Ca2AlNbS6 (R3)

Ca2AlNbS6 was modelled from Cd2AlNbS6 (R3; itself made from CaSnO3 by substitution) by replacing Cd by Ca.

The geometry is from PBE (VASP, 500 eV cutoff) under symmetry constraints. Single-point runs followed with the hybrid HSE06@PBE (GPAW). Values from the machine-learned potential PET-OMat-S follow a separate relaxation.

Computing times, on virtual CPUs of a shared server
Method | k-points | One run
PBE (VASP) | 6×6×6 | not given
HSE06@PBE (GPAW) | 3×3×3 | 3.6 min on 2 CPUs
PET-OMat-S | n/a | under 1 s on 1 CPU
One run is the wall time to compute the 10-atom cell from scratch, at fixed geometry with those k-points, plus any analysis of its bands, orbitals and charges, which differs between methods.

An atom moved by 1.0 Å as the cell relaxed, so its bonds may not be those that it was built with. The HSE06@PBE k-mesh misses a band edge, which was reached by a step of 0.16 eV along the PBE bands. The formation energy's elemental references include the S8 molecule.

data_Ca2AlNbS6
_symmetry_space_group_name_H-M 'R3'
_symmetry_Int_Tables_number 146
_cell_length_a 6.427
_cell_length_b 6.427
_cell_length_c 19.944
_cell_angle_alpha 90
_cell_angle_beta 90
_cell_angle_gamma 120
loop_
_atom_site_label
_atom_site_fract_x
_atom_site_fract_y
_atom_site_fract_z
Al1 0 0 0.8536
S1 0.3267 0.2627 0.251
S2 0.3455 0.0233 0.1122
Nb1 0 0 0.1658
Ca1 0 0 0.5393
Ca2 0 0 0.3517

Ca has 6 S at 2.73 to 2.93 Å; Nb has 6 S at 2.40 to 2.57 Å; Al has 6 S at 2.37 to 2.52 Å.

Method | Band gap (eV) | Formation energy (eV/atom) | Volume per atom (Å³) | Bulk modulus (GPa)
PBE | 1.25 | −1.360 | 23.78 | n/a
HSE06@PBE | 2.36 | n/a | n/a | n/a
PET-OMat-S | n/a | −1.348 | 23.81 | 44

In PBE the gap is indirect; the valence edge is mainly S p; the conduction edge is mainly Nb d.

At 0 K, PET-OMat-S finds no imaginary vibration in a supercell of 80 atoms.